Relaxed structures: Pt2S3

One point defect at a time was put into Pt2S3: S vacancy (site 1 of 3); S vacancy (site 2 of 3). The perfect cell has 30 atoms. Its lattice was held, and the atoms relaxed.

A neutral S vacancy (site 1 of 3) in Pt2S3 (R-3m), 30-atom cell, relaxed in r2SCAN+D3(BJ):
29
Lattice="-5.3574 -3.0931 0 5.3574 -3.0931 0 1.7858 1.031 16.1718" pbc="T T T"
S 0 -4.124 1.247
S -1.786 -1.031 1.229
S 1.786 -1.031 1.247
Pt -1.786 -3.095 2.451
Pt 1.784 -3.092 2.451
Pt 0.001 0.001 2.451
S -3.572 -2.062 3.668
S 0 -2.062 3.668
S 3.572 -2.062 3.668
S 0 -4.126 6.193
S -1.784 -1.03 6.189
S 1.784 -1.03 6.193
Pt -1.786 -3.092 7.224
Pt 1.786 -3.093 7.224
Pt -0.001 0 7.235
Pt -3.567 -2.059 8.959
Pt 0.001 -2.068 8.959
Pt 3.567 -2.059 8.959
S 0 -4.129 9.993
S -1.782 -1.029 9.992
S 1.782 -1.029 9.993
S -1.786 -3.093 12.516
S 1.786 -3.093 12.516
Pt -3.603 -2.08 13.739
Pt 3.603 -2.08 13.739
Pt 0 -2.026 13.739
S 0 -4.173 14.883
S -1.743 -1.007 14.883
S 1.743 -1.006 14.883

A neutral S vacancy (site 1 of 3) in Pt2S3 (R-3m), 30-atom cell, relaxed in rVV10:
29
Lattice="-5.4611 -3.153 0 5.4611 -3.153 0 1.8204 1.051 16.3436" pbc="T T T"
S 0 -4.204 1.233
S -1.82 -1.051 1.212
S 1.82 -1.051 1.233
Pt -1.82 -3.156 2.457
Pt 1.818 -3.152 2.457
Pt 0.002 0.001 2.457
S -3.639 -2.101 3.698
S -0.001 -2.101 3.698
S 3.641 -2.104 3.698
S 0 -4.205 6.235
S -1.819 -1.05 6.23
S 1.819 -1.05 6.235
Pt -1.82 -3.152 7.294
Pt 1.821 -3.153 7.294
Pt 0 0 7.302
Pt -3.638 -2.101 9.073
Pt 0.001 -2.106 9.073
Pt 3.638 -2.1 9.073
S 0 -4.205 10.131
S -1.819 -1.05 10.13
S 1.819 -1.05 10.131
S -1.82 -3.153 12.655
S 1.82 -3.153 12.655
Pt -3.674 -2.121 13.896
Pt 0 -2.064 13.896
Pt 3.674 -2.121 13.896
S 0 -4.267 15.064
S -1.766 -1.019 15.064
S 1.766 -1.019 15.064

A neutral S vacancy (site 2 of 3) in Pt2S3 (R-3m), 30-atom cell, relaxed in r2SCAN+D3(BJ):
29
Lattice="-5.3574 -3.0931 0 5.3574 -3.0931 0 1.7858 1.031 16.1718" pbc="T T T"
S -1.785 -1.031 1.305
S 1.786 -1.031 1.305
Pt -1.757 -3.109 2.519
Pt 1.757 -3.109 2.519
Pt 5.358 -3.06 2.519
S 1.734 -5.125 3.674
S 0 -2.122 3.674
S 3.624 -2.032 3.674
S 0 -4.124 6.108
S -1.786 -1.031 6.175
S 1.785 -1.031 6.175
Pt -1.781 -3.096 7.193
Pt 1.78 -3.097 7.193
Pt 5.357 -3.087 7.193
Pt -3.565 -2.066 8.922
Pt 0 -2.055 8.922
Pt 3.565 -2.066 8.922
S 0 -4.124 9.946
S -1.786 -1.031 9.963
S 1.785 -1.031 9.963
S -1.786 -3.093 12.5
S 1.786 -3.093 12.512
S 0 0 12.5
Pt -3.571 -2.065 13.718
Pt -0.002 -2.06 13.718
Pt 3.574 -2.061 13.718
S 0.012 -4.117 14.933
S 3.56 -4.117 14.934
S 1.786 -1.044 14.934

A neutral S vacancy (site 2 of 3) in Pt2S3 (R-3m), 30-atom cell, relaxed in rVV10:
29
Lattice="-5.4611 -3.153 0 5.4611 -3.153 0 1.8204 1.051 16.3436" pbc="T T T"
S -1.82 -1.051 1.273
S 1.821 -1.051 1.273
Pt -1.789 -3.171 2.503
Pt 1.79 -3.171 2.503
Pt 5.462 -3.117 2.503
S 1.756 -5.217 3.685
S 0.001 -2.177 3.685
S 3.706 -2.064 3.684
S -0.001 -4.204 6.154
S -1.821 -1.051 6.215
S 1.82 -1.051 6.215
Pt -1.818 -3.155 7.261
Pt 1.817 -3.155 7.26
Pt 5.461 -3.15 7.261
Pt -3.636 -2.105 9.036
Pt 0 -2.096 9.036
Pt 3.635 -2.105 9.036
S -0.001 -4.204 10.088
S -1.82 -1.051 10.103
S 1.82 -1.051 10.103
S -1.821 -3.153 12.649
S 0 0 12.649
S 1.821 -3.153 12.664
Pt -3.641 -2.105 13.891
Pt -0.003 -2.1 13.891
Pt 3.644 -2.1 13.891
S 0.011 -4.198 15.128
S 3.63 -4.198 15.128
S 1.82 -1.064 15.128
